Relaxed structures: InGaTe2

In InGaTe2, every Te atom was replaced by P or As. Each began in the structure of InGaTe2, and the atoms and the lattice relaxed within its symmetry.

InGaTe2 (R-3m), relaxed in r2SCAN+rVV10 (VASP):
{"group": "R-3m", "cell": {"a": 4.259, "c": 20.87}, "sites": [["Ga", "3a", 0, 0, 0], ["In", "3b", 0, 0, 0.5], ["Te", "6c", 0, 0, 0.2533]]}

InGaTe2 (R-3m), relaxed in LDA (CP2K):
{"group": "R-3m", "cell": {"a": 4.207, "c": 20.674}, "sites": [["Ga", "3a", 0, 0, 0], ["In", "3b", 0, 0, 0.5], ["Te", "6c", 0, 0, 0.2538]]}

InGaP2 (R-3m), relaxed in PBEsol (VASP):
{"group": "R-3m", "cell": {"a": 3.73, "c": 18.287}, "sites": [["Ga", "3a", 0, 0, 0], ["In", "3b", 0, 0, 0.5], ["P", "6c", 0, 0, 0.2579]]}

InGaP2 (R-3m), relaxed in LDA (CP2K):
{"group": "R-3m", "cell": {"a": 3.71, "c": 18.201}, "sites": [["Ga", "3a", 0, 0, 0], ["In", "3b", 0, 0, 0.5], ["P", "6c", 0, 0, 0.2577]]}

InGaAs2 (R-3m), relaxed in PBEsol (VASP):
{"group": "R-3m", "cell": {"a": 3.881, "c": 18.956}, "sites": [["As", "6c", 0, 0, 0.2577], ["Ga", "3a", 0, 0, 0], ["In", "3b", 0, 0, 0.5]]}

InGaAs2 (R-3m), relaxed in r2SCAN+rVV10 (VASP):
{"group": "R-3m", "cell": {"a": 3.879, "c": 19.059}, "sites": [["As", "6c", 0, 0, 0.2573], ["Ga", "3a", 0, 0, 0], ["In", "3b", 0, 0, 0.5]]}

InGaAs2 (R-3m), relaxed in LDA (CP2K):
{"group": "R-3m", "cell": {"a": 3.85, "c": 18.88}, "sites": [["As", "6c", 0, 0, 0.2577], ["Ga", "3a", 0, 0, 0], ["In", "3b", 0, 0, 0.5]]}

InGaAs2 (R-3m), held on the lattice of InGaTe2, relaxed in PBEsol (VASP):
{"group": "R-3m", "cell": {"a": 4.227, "c": 20.784}, "sites": [["As", "6c", 0, 0, 0.2609], ["Ga", "3a", 0, 0, 0], ["In", "3b", 0, 0, 0.5]]}

InGaAs2 (R-3m), held on the lattice of InGaTe2, relaxed in LDA (CP2K):
{"group": "R-3m", "cell": {"a": 4.207, "c": 20.675}, "sites": [["As", "6c", 0, 0, 0.2603], ["Ga", "3a", 0, 0, 0], ["In", "3b", 0, 0, 0.5]]}
